Relaxed structures: Pt3Se4Te2

Hydrostatic pressure was applied to Pt3Se4Te2. The atoms and the lattice relaxed at each pressure.

Pt3Se4Te2 (C2/m), relaxed in PBE (GPAW):
{"group": "C2/m", "cell": {"a": 6.739, "b": 11.663, "c": 5.371, "beta": 91.18}, "sites": [["Pt", "2a", 0, 0, 0], ["Pt", "4g", 0, 0.3298, 0], ["Se", "8j", 0.1732, 0.1638, 0.2335], ["Te", "4i", 0.1664, 0.5, 0.2653]]}

Pt3Se4Te2 (C2/m), at 0.5 GPa, relaxed in PBE (GPAW):
{"group": "C2/m", "cell": {"a": 6.74, "b": 11.667, "c": 5.245, "beta": 91.12}, "sites": [["Pt", "2a", 0, 0, 0], ["Pt", "4g", 0, 0.3299, 0], ["Se", "8j", 0.1729, 0.1639, 0.2388], ["Te", "4i", 0.1665, 0.5, 0.2709]]}

Pt3Se4Te2 (C2/m), at 1 GPa, relaxed in PBE (GPAW):
{"group": "C2/m", "cell": {"a": 6.737, "b": 11.662, "c": 5.173, "beta": 91.11}, "sites": [["Pt", "2a", 0, 0, 0], ["Pt", "4g", 0, 0.33, 0], ["Se", "8j", 0.1728, 0.164, 0.2421], ["Te", "4i", 0.1668, 0.5, 0.2739]]}

Pt3Se4Te2 (C2/m), at 1.5 GPa, relaxed in PBE (GPAW):
{"group": "C2/m", "cell": {"a": 6.731, "b": 11.654, "c": 5.119, "beta": 91.11}, "sites": [["Pt", "2a", 0, 0, 0], ["Pt", "4g", 0, 0.33, 0], ["Se", "8j", 0.1728, 0.164, 0.2447], ["Te", "4i", 0.1671, 0.5, 0.276]]}
